Relaxed structures: Au2ZnSiO4

One point defect at a time was put into Au2ZnSiO4: O vacancy (3-fold site); Zn vacancy. The perfect cell has 32 atoms. Its lattice was held, and the atoms relaxed.

Au2ZnSiO4 (P-3m1), relaxed in PBE (VASP):
{"group": "P-3m1", "cell": {"a": 2.835, "c": 16.604}, "sites": [["Au", "2d", "1/3", "2/3", 0.799], ["O", "2d", "1/3", "2/3", 0.5529], ["O", "2d", "1/3", "2/3", 0.9299], ["Si", "1b", 0, 0, 0.5], ["Zn", "1a", 0, 0, 0]]}

A neutral O vacancy (3-fold site) in Au2ZnSiO4 (P-3m1), 32-atom cell, relaxed in PBE (VASP):
31
Lattice="5.6699 0 0 -2.835 4.9103 0 0 0 16.6042" pbc="T T T"
O -0.001 1.636 1.149
O 2.834 1.636 1.15
O -1.419 4.091 1.15
O 1.416 4.091 1.149
Au -0.003 1.637 3.328
Au 2.832 1.637 3.325
Au -1.421 4.092 3.325
Au 1.414 4.092 3.324
O 2.838 1.614 7.43
O -1.397 4.099 7.43
O 1.402 4.099 7.43
Si 0.002 0.012 8.32
Si -1.398 2.443 8.316
Si 1.407 2.445 8.32
Si 0.002 4.907 8.287
O 1.416 0.818 9.209
O 4.259 0.818 9.209
O 0.003 3.266 9.209
O 2.836 3.272 9.173
Au 1.421 0.815 13.249
Au 4.256 0.815 13.252
Au 0.004 3.27 13.252
Au 2.838 3.27 13.252
O 1.415 0.819 15.425
O 4.25 0.819 15.426
O -0.003 3.273 15.426
O 2.832 3.274 15.428
Zn 2.833 0 16.589
Zn 5.668 0 16.59
Zn 1.416 2.454 16.59
Zn 4.251 2.455 16.591

A neutral Zn vacancy in Au2ZnSiO4 (P-3m1), 32-atom cell, relaxed in PBE (VASP):
{"group": "P-3m1", "cell": {"a": 5.67, "c": 16.604}, "sites": [["Au", "2d", "1/3", "2/3", 0.8], ["Au", "6i", 0.1658, 0.3317, 0.1942], ["O", "2d", "1/3", "2/3", 0.5529], ["O", "2d", "1/3", "2/3", 0.9311], ["O", "6i", 0.1666, 0.3333, 0.4471], ["O", "6i", 0.167, 0.3341, 0.0691], ["Si", "1b", 0, 0, 0.5], ["Si", "3f", 0, 0.5, 0.5], ["Zn", "3e", 0, 0.5, 0]]}
